Relaxed structures: MgZrSe2

In MgZrSe2, every Mg atom was replaced by Ca, Sr or Ba. Each began in the structure of MgZrSe2, and the atoms and the lattice relaxed within its symmetry.

MgZrSe2 (P63/mmc), relaxed in MS1 (VASP):
{"group": "P6_3/mmc", "cell": {"a": 3.747, "c": 13.353}, "sites": [["Mg", "2a", 0, 0, 0], ["Se", "4f", "1/3", "2/3", 0.1205], ["Zr", "2b", 0, 0, 0.25]]}

CaZrSe2 (P63/mmc), relaxed in PBEsol (VASP):
{"group": "P6_3/mmc", "cell": {"a": 3.762, "c": 14.329}, "sites": [["Ca", "2a", 0, 0, 0], ["Se", "4f", "1/3", "2/3", 0.1324], ["Zr", "2b", 0, 0, 0.25]]}

CaZrSe2 (P63/mmc), relaxed in MS1 (VASP):
{"group": "P6_3/mmc", "cell": {"a": 3.831, "c": 14.45}, "sites": [["Ca", "2a", 0, 0, 0], ["Se", "4f", "1/3", "2/3", 0.1326], ["Zr", "2b", 0, 0, 0.25]]}

SrZrSe2 (P63/mmc), relaxed in PBEsol (VASP):
{"group": "P6_3/mmc", "cell": {"a": 3.828, "c": 14.953}, "sites": [["Se", "4f", "1/3", "2/3", 0.1393], ["Sr", "2a", 0, 0, 0], ["Zr", "2b", 0, 0, 0.25]]}

SrZrSe2 (P63/mmc), relaxed in MS1 (VASP):
{"group": "P6_3/mmc", "cell": {"a": 3.909, "c": 15.0}, "sites": [["Se", "4f", "1/3", "2/3", 0.1389], ["Sr", "2a", 0, 0, 0], ["Zr", "2b", 0, 0, 0.25]]}

BaZrSe2 (P63/mmc), relaxed in PBEsol (VASP):
{"group": "P6_3/mmc", "cell": {"a": 3.81, "c": 15.993}, "sites": [["Ba", "2a", 0, 0, 0], ["Se", "4f", "1/3", "2/3", 0.1466], ["Zr", "2b", 0, 0, 0.25]]}

BaZrSe2 (P63/mmc), relaxed in MS1 (VASP):
{"group": "P6_3/mmc", "cell": {"a": 3.909, "c": 15.948}, "sites": [["Ba", "2a", 0, 0, 0], ["Se", "4f", "1/3", "2/3", 0.1464], ["Zr", "2b", 0, 0, 0.25]]}
